Relaxed structures: AlBN2

In AlBN2, every N atom was replaced by P, As or Sb. Each began in the structure of AlBN2, and the atoms and the lattice relaxed within its symmetry.

AlBN2 (Amm2), unstable to distortion according to a learned potential, relaxed in PBE+D3(BJ) (VASP):
{"group": "Amm2", "cell": {"a": 5.995, "b": 2.782, "c": 14.976}, "sites": [["Al", "2a", 0, 0, 0.3206], ["Al", "2a", 0, 0, 0.9995], ["Al", "2b", 0.5, 0, 0.1195], ["B", "2a", 0, 0, 0.662], ["B", "2b", 0.5, 0, 0.4455], ["B", "2b", 0.5, 0, 0.7951], ["N", "2a", 0, 0, 0.1174], ["N", "2a", 0, 0, 0.4346], ["N", "2a", 0, 0, 0.7539], ["N", "2b", 0.5, 0, 0.2469], ["N", "2b", 0.5, 0, 0.5435], ["N", "2b", 0.5, 0, 0.8949]]}

AlBN2 (Amm2), unstable to distortion according to a learned potential, relaxed in r2SCAN+rVV10 (VASP):
{"group": "Amm2", "cell": {"a": 6.145, "b": 2.78, "c": 14.909}, "sites": [["Al", "2a", 0, 0, 0.3195], ["Al", "2a", 0, 0, 0.9984], ["Al", "2b", 0.5, 0, 0.1201], ["B", "2a", 0, 0, 0.661], ["B", "2b", 0.5, 0, 0.4469], ["B", "2b", 0.5, 0, 0.796], ["N", "2a", 0, 0, 0.1162], ["N", "2a", 0, 0, 0.4338], ["N", "2a", 0, 0, 0.7534], ["N", "2b", 0.5, 0, 0.2472], ["N", "2b", 0.5, 0, 0.545], ["N", "2b", 0.5, 0, 0.8959]]}

AlBN2 (Amm2), unstable to distortion according to a learned potential, relaxed in LDA (CP2K):
{"group": "Amm2", "cell": {"a": 5.996, "b": 2.756, "c": 14.818}, "sites": [["Al", "2a", 0, 0, 0.3209], ["Al", "2a", 0, 0, 0.9996], ["Al", "2b", 0.5, 0, 0.1193], ["B", "2a", 0, 0, 0.6619], ["B", "2b", 0.5, 0, 0.4453], ["B", "2b", 0.5, 0, 0.7946], ["N", "2a", 0, 0, 0.1173], ["N", "2a", 0, 0, 0.435], ["N", "2a", 0, 0, 0.7546], ["N", "2b", 0.5, 0, 0.2464], ["N", "2b", 0.5, 0, 0.5438], ["N", "2b", 0.5, 0, 0.8948]]}

AlBP2 (Amm2), unstable to distortion according to a learned potential, relaxed in PBE+D3(BJ) (VASP):
{"group": "Amm2", "cell": {"a": 6.595, "b": 3.49, "c": 19.01}, "sites": [["Al", "2a", 0, 0, 0.0061], ["Al", "2a", 0, 0, 0.3254], ["Al", "2b", 0.5, 0, 0.1157], ["B", "2a", 0, 0, 0.6643], ["B", "2b", 0.5, 0, 0.4394], ["B", "2b", 0.5, 0, 0.79], ["P", "2a", 0, 0, 0.1225], ["P", "2a", 0, 0, 0.4393], ["P", "2a", 0, 0, 0.7586], ["P", "2b", 0.5, 0, 0.2415], ["P", "2b", 0.5, 0, 0.5402], ["P", "2b", 0.5, 0, 0.8903]]}

AlBP2 (Amm2), unstable to distortion according to a learned potential, relaxed in r2SCAN+rVV10 (VASP) (doubtful: it relaxed to a cell whose proportions differ from the given one's by over 8%):
{"group": "Amm2", "cell": {"a": 7.193, "b": 3.495, "c": 18.965}, "sites": [["Al", "2a", 0, 0, 0.6723], ["Al", "2a", 0, 0, 0.9925], ["Al", "2b", 0.5, 0, 0.8867], ["B", "2a", 0, 0, 0.3338], ["B", "2b", 0.5, 0, 0.2123], ["B", "2b", 0.5, 0, 0.5621], ["P", "2a", 0, 0, 0.2388], ["P", "2a", 0, 0, 0.5583], ["P", "2a", 0, 0, 0.8763], ["P", "2b", 0.5, 0, 0.1113], ["P", "2b", 0.5, 0, 0.4612], ["P", "2b", 0.5, 0, 0.7611]]}

AlBP2 (Amm2), unstable to distortion according to a learned potential, relaxed in LDA (CP2K):
{"group": "Amm2", "cell": {"a": 6.768, "b": 3.471, "c": 18.871}, "sites": [["Al", "2a", 0, 0, 0.0057], ["Al", "2a", 0, 0, 0.325], ["Al", "2b", 0.5, 0, 0.1157], ["B", "2a", 0, 0, 0.6638], ["B", "2b", 0.5, 0, 0.4398], ["B", "2b", 0.5, 0, 0.7902], ["P", "2a", 0, 0, 0.1221], ["P", "2a", 0, 0, 0.4392], ["P", "2a", 0, 0, 0.7586], ["P", "2b", 0.5, 0, 0.2418], ["P", "2b", 0.5, 0, 0.5406], ["P", "2b", 0.5, 0, 0.8908]]}

AlBAs2 (Amm2), unstable to distortion according to a learned potential, relaxed in PBE+D3(BJ) (VASP):
{"group": "Amm2", "cell": {"a": 5.071, "b": 3.451, "c": 24.209}, "sites": [["Al", "2a", 0, 0, 0.013], ["Al", "2a", 0, 0, 0.3201], ["Al", "2b", 0.5, 0, 0.0943], ["As", "2a", 0, 0, 0.1229], ["As", "2a", 0, 0, 0.4279], ["As", "2a", 0, 0, 0.7454], ["As", "2b", 0.5, 0, 0.2691], ["As", "2b", 0.5, 0, 0.5225], ["As", "2b", 0.5, 0, 0.8966], ["B", "2a", 0, 0, 0.6663], ["B", "2b", 0.5, 0, 0.4385], ["B", "2b", 0.5, 0, 0.8168]]}

AlBAs2 (Amm2), unstable to distortion according to a learned potential, relaxed in r2SCAN+rVV10 (VASP):
{"group": "Amm2", "cell": {"a": 5.212, "b": 3.483, "c": 24.11}, "sites": [["Al", "2a", 0, 0, 0.684], ["Al", "2a", 0, 0, 0.9893], ["Al", "2b", 0.5, 0, 0.9068], ["As", "2a", 0, 0, 0.2562], ["As", "2a", 0, 0, 0.5733], ["As", "2a", 0, 0, 0.8785], ["As", "2b", 0.5, 0, 0.1007], ["As", "2b", 0.5, 0, 0.4765], ["As", "2b", 0.5, 0, 0.7263], ["B", "2a", 0, 0, 0.3348], ["B", "2b", 0.5, 0, 0.1802], ["B", "2b", 0.5, 0, 0.56]]}

AlBAs2 (Amm2), unstable to distortion according to a learned potential, relaxed in LDA (CP2K):
{"group": "Amm2", "cell": {"a": 5.04, "b": 3.423, "c": 24.203}, "sites": [["Al", "2a", 0, 0, 0.0128], ["Al", "2a", 0, 0, 0.3186], ["Al", "2b", 0.5, 0, 0.0929], ["As", "2a", 0, 0, 0.1225], ["As", "2a", 0, 0, 0.4268], ["As", "2a", 0, 0, 0.7439], ["As", "2b", 0.5, 0, 0.272], ["As", "2b", 0.5, 0, 0.5223], ["As", "2b", 0.5, 0, 0.8979], ["B", "2a", 0, 0, 0.6657], ["B", "2b", 0.5, 0, 0.4391], ["B", "2b", 0.5, 0, 0.8188]]}

AlBSb2 (Amm2), unstable to distortion according to a learned potential, relaxed in PBE+D3(BJ) (VASP):
{"group": "Amm2", "cell": {"a": 5.502, "b": 3.619, "c": 26.135}, "sites": [["Al", "2a", 0, 0, 0.0178], ["Al", "2a", 0, 0, 0.334], ["Al", "2b", 0.5, 0, 0.1373], ["B", "2a", 0, 0, 0.6671], ["B", "2b", 0.5, 0, 0.4287], ["B", "2b", 0.5, 0, 0.7949], ["Sb", "2a", 0, 0, 0.1203], ["Sb", "2a", 0, 0, 0.4406], ["Sb", "2a", 0, 0, 0.7511], ["Sb", "2b", 0.5, 0, 0.245], ["Sb", "2b", 0.5, 0, 0.5172], ["Sb", "2b", 0.5, 0, 0.8793]]}

AlBSb2 (Amm2), unstable to distortion according to a learned potential, relaxed in r2SCAN+rVV10 (VASP):
{"group": "Amm2", "cell": {"a": 5.653, "b": 3.656, "c": 26.231}, "sites": [["Al", "2a", 0, 0, 0.0167], ["Al", "2a", 0, 0, 0.3303], ["Al", "2b", 0.5, 0, 0.1412], ["B", "2a", 0, 0, 0.6656], ["B", "2b", 0.5, 0, 0.428], ["B", "2b", 0.5, 0, 0.7976], ["Sb", "2a", 0, 0, 0.1196], ["Sb", "2a", 0, 0, 0.4411], ["Sb", "2a", 0, 0, 0.7491], ["Sb", "2b", 0.5, 0, 0.2491], ["Sb", "2b", 0.5, 0, 0.5142], ["Sb", "2b", 0.5, 0, 0.8809]]}

AlBSb2 (Amm2), unstable to distortion according to a learned potential, relaxed in LDA (CP2K):
{"group": "Amm2", "cell": {"a": 5.559, "b": 3.612, "c": 25.921}, "sites": [["Al", "2a", 0, 0, 0.6689], ["Al", "2a", 0, 0, 0.9832], ["Al", "2b", 0.5, 0, 0.8603], ["B", "2a", 0, 0, 0.3348], ["B", "2b", 0.5, 0, 0.2023], ["B", "2b", 0.5, 0, 0.5714], ["Sb", "2a", 0, 0, 0.2513], ["Sb", "2a", 0, 0, 0.5592], ["Sb", "2a", 0, 0, 0.8806], ["Sb", "2b", 0.5, 0, 0.1188], ["Sb", "2b", 0.5, 0, 0.4846], ["Sb", "2b", 0.5, 0, 0.7513]]}
